Relaxed structures: CCl3F3Si

Hydrostatic pressure was applied to CCl3F3Si. The atoms and the lattice relaxed at each pressure.

CCl3F3Si (C2/m), relaxed in r2SCAN+D4 (our DFT code):
{"group": "C2/m", "cell": {"a": 11.707, "b": 9.247, "c": 6.147, "beta": 93.16}, "sites": [["C", "4i", 0.1477, 0.5, 0.2449], ["Cl", "4i", 0.1698, 0, 0.3512], ["Cl", "8j", 0.1247, 0.1804, 0.8065], ["F", "4i", 0.1272, 0.5, 0.026], ["F", "8j", 0.0954, 0.3826, 0.3229], ["Si", "4i", 0.1905, 0, 0.679]]}

CCl3F3Si (C2/m), relaxed in LDA (SIESTA):
{"group": "C2/m", "cell": {"a": 11.292, "b": 8.824, "c": 5.838, "beta": 94.21}, "sites": [["C", "4i", 0.1446, 0.5, 0.2464], ["Cl", "4i", 0.1638, 0, 0.3231], ["Cl", "8j", 0.122, 0.1914, 0.8077], ["F", "4i", 0.1226, 0.5, 0.0132], ["F", "8j", 0.0905, 0.376, 0.3277], ["Si", "4i", 0.1879, 0, 0.6715]]}

CCl3F3Si (C2/m), at 1 GPa, relaxed in HSE06+D3 (VASP) (doubtful: two programs disagree under rVV10):
{"group": "C2/m", "cell": {"a": 11.551, "b": 9.031, "c": 6.063, "beta": 92.1}, "sites": [["C", "4i", 0.1465, 0.5, 0.2535], ["Cl", "4i", 0.1687, 0, 0.3461], ["Cl", "8j", 0.1239, 0.1836, 0.8071], ["F", "4i", 0.1256, 0.5, 0.0326], ["F", "8j", 0.0936, 0.3798, 0.3344], ["Si", "4i", 0.1899, 0, 0.6757]]}

CCl3F3Si (C2/m), at 1 GPa, relaxed in rVV10 (our DFT code) (doubtful: two programs disagree under rVV10):
{"group": "C2/m", "cell": {"a": 11.422, "b": 8.905, "c": 5.906, "beta": 92.62}, "sites": [["C", "4i", 0.1455, 0.5, 0.2522], ["Cl", "4i", 0.1639, 0, 0.332], ["Cl", "8j", 0.1218, 0.1892, 0.8117], ["F", "4i", 0.1231, 0.5, 0.0214], ["F", "8j", 0.0916, 0.3763, 0.3363], ["Si", "4i", 0.1878, 0, 0.675]]}

CCl3F3Si (C2/m), at 1 GPa, relaxed in r2SCAN+D3(BJ) (our DFT code) (doubtful: two programs disagree under rVV10):
{"group": "C2/m", "cell": {"a": 11.4, "b": 8.973, "c": 5.92, "beta": 93.11}, "sites": [["C", "4i", 0.1454, 0.5, 0.2473], ["Cl", "4i", 0.1666, 0, 0.3367], ["Cl", "8j", 0.1229, 0.1859, 0.809], ["F", "4i", 0.124, 0.5, 0.0202], ["F", "8j", 0.0919, 0.3791, 0.3286], ["Si", "4i", 0.189, 0, 0.676]]}

CCl3F3Si (C2/m), at 1 GPa, relaxed in BEEF-vdW (VASP):
{"group": "C2/m", "cell": {"a": 11.632, "b": 9.143, "c": 6.14, "beta": 91.86}, "sites": [["C", "4i", 0.1464, 0.5, 0.2525], ["Cl", "4i", 0.1713, 0, 0.348], ["Cl", "8j", 0.1237, 0.1828, 0.8062], ["F", "4i", 0.1255, 0.5, 0.0306], ["F", "8j", 0.0925, 0.3794, 0.3336], ["Si", "4i", 0.1905, 0, 0.6762]]}

CCl3F3Si (C2/m), at 1 GPa, relaxed in r2SCAN+D4 (our DFT code):
{"group": "C2/m", "cell": {"a": 11.411, "b": 8.976, "c": 5.925, "beta": 93.07}, "sites": [["C", "4i", 0.1454, 0.5, 0.2473], ["Cl", "4i", 0.1667, 0, 0.3371], ["Cl", "8j", 0.1229, 0.1858, 0.809], ["F", "4i", 0.124, 0.5, 0.0203], ["F", "8j", 0.0919, 0.3791, 0.3286], ["Si", "4i", 0.189, 0, 0.6761]]}

CCl3F3Si (C2/m), at 1 GPa, relaxed in LDA (SIESTA):
{"group": "C2/m", "cell": {"a": 11.12, "b": 8.678, "c": 5.727, "beta": 93.61}, "sites": [["C", "4i", 0.144, 0.5, 0.2506], ["Cl", "4i", 0.1607, 0, 0.3174], ["Cl", "8j", 0.1214, 0.1947, 0.8118], ["F", "4i", 0.1213, 0.5, 0.0133], ["F", "8j", 0.0892, 0.374, 0.3346], ["Si", "4i", 0.1864, 0, 0.6709]]}

CCl3F3Si (C2/m), at 2 GPa, relaxed in HSE06+D3 (VASP) (doubtful: two programs disagree under rVV10):
{"group": "C2/m", "cell": {"a": 11.35, "b": 8.88, "c": 5.881, "beta": 92.72}, "sites": [["C", "4i", 0.1451, 0.5, 0.2507], ["Cl", "4i", 0.1668, 0, 0.3342], ["Cl", "8j", 0.1225, 0.1867, 0.8075], ["F", "4i", 0.1238, 0.5, 0.0224], ["F", "8j", 0.0913, 0.3779, 0.3329], ["Si", "4i", 0.1888, 0, 0.6736]]}

CCl3F3Si (C2/m), at 2 GPa, relaxed in rVV10 (our DFT code) (doubtful: two programs disagree under rVV10):
{"group": "C2/m", "cell": {"a": 11.274, "b": 8.775, "c": 5.8, "beta": 92.67}, "sites": [["C", "4i", 0.1448, 0.5, 0.253], ["Cl", "4i", 0.162, 0, 0.3252], ["Cl", "8j", 0.1211, 0.192, 0.813], ["F", "4i", 0.1219, 0.5, 0.018], ["F", "8j", 0.0904, 0.3746, 0.3387], ["Si", "4i", 0.1868, 0, 0.6737]]}

CCl3F3Si (C2/m), at 2 GPa, relaxed in r2SCAN+D3(BJ) (our DFT code) (doubtful: two programs disagree under rVV10):
{"group": "C2/m", "cell": {"a": 11.238, "b": 8.81, "c": 5.804, "beta": 92.9}, "sites": [["C", "4i", 0.1447, 0.5, 0.2499], ["Cl", "4i", 0.164, 0, 0.3298], ["Cl", "8j", 0.122, 0.1894, 0.8114], ["F", "4i", 0.1225, 0.5, 0.0186], ["F", "8j", 0.0907, 0.377, 0.3335], ["Si", "4i", 0.1877, 0, 0.6749]]}

CCl3F3Si (C2/m), at 2 GPa, relaxed in BEEF-vdW (VASP):
{"group": "C2/m", "cell": {"a": 11.481, "b": 8.998, "c": 6.0, "beta": 92.21}, "sites": [["C", "4i", 0.1459, 0.5, 0.2527], ["Cl", "4i", 0.1687, 0, 0.3393], ["Cl", "8j", 0.1228, 0.1857, 0.8073], ["F", "4i", 0.1241, 0.5, 0.0255], ["F", "8j", 0.0915, 0.3775, 0.3355], ["Si", "4i", 0.1892, 0, 0.6745]]}

CCl3F3Si (C2/m), at 2 GPa, relaxed in r2SCAN+D4 (our DFT code):
{"group": "C2/m", "cell": {"a": 11.245, "b": 8.815, "c": 5.807, "beta": 92.88}, "sites": [["C", "4i", 0.1446, 0.5, 0.2498], ["Cl", "4i", 0.1641, 0, 0.33], ["Cl", "8j", 0.122, 0.1892, 0.8113], ["F", "4i", 0.1225, 0.5, 0.0184], ["F", "8j", 0.0906, 0.377, 0.3333], ["Si", "4i", 0.1878, 0, 0.6749]]}

CCl3F3Si (C2/m), at 2 GPa, relaxed in LDA (SIESTA):
{"group": "C2/m", "cell": {"a": 10.993, "b": 8.571, "c": 5.654, "beta": 93.24}, "sites": [["C", "4i", 0.1438, 0.5, 0.2535], ["Cl", "4i", 0.1581, 0, 0.3139], ["Cl", "8j", 0.1211, 0.1973, 0.815], ["F", "4i", 0.1205, 0.5, 0.0134], ["F", "8j", 0.0886, 0.3725, 0.3395], ["Si", "4i", 0.1851, 0, 0.6708]]}

CCl3F3Si (C2/m), at 3 GPa, relaxed in BEEF-vdW (VASP):
{"group": "C2/m", "cell": {"a": 11.361, "b": 8.875, "c": 5.9, "beta": 92.28}, "sites": [["C", "4i", 0.1458, 0.5, 0.254], ["Cl", "4i", 0.1661, 0, 0.3337], ["Cl", "8j", 0.122, 0.1881, 0.8094], ["F", "4i", 0.1232, 0.5, 0.0231], ["F", "8j", 0.0912, 0.3759, 0.3386], ["Si", "4i", 0.1878, 0, 0.6738]]}

CCl3F3Si (C2/m), at 3 GPa, relaxed in r2SCAN+D4 (our DFT code):
{"group": "C2/m", "cell": {"a": 11.123, "b": 8.707, "c": 5.72, "beta": 92.9}, "sites": [["C", "4i", 0.1441, 0.5, 0.2506], ["Cl", "4i", 0.1624, 0, 0.3246], ["Cl", "8j", 0.1215, 0.1917, 0.8126], ["F", "4i", 0.1214, 0.5, 0.0158], ["F", "8j", 0.0896, 0.3755, 0.3356], ["Si", "4i", 0.1869, 0, 0.6739]]}

CCl3F3Si (C2/m), at 3 GPa, relaxed in LDA (SIESTA):
{"group": "C2/m", "cell": {"a": 10.89, "b": 8.463, "c": 5.608, "beta": 92.7}, "sites": [["C", "4i", 0.1441, 0.5, 0.2581], ["Cl", "4i", 0.1551, 0, 0.3125], ["Cl", "8j", 0.121, 0.1999, 0.819], ["F", "4i", 0.1201, 0.5, 0.0167], ["F", "8j", 0.0888, 0.3709, 0.3461], ["Si", "4i", 0.1835, 0, 0.671]]}
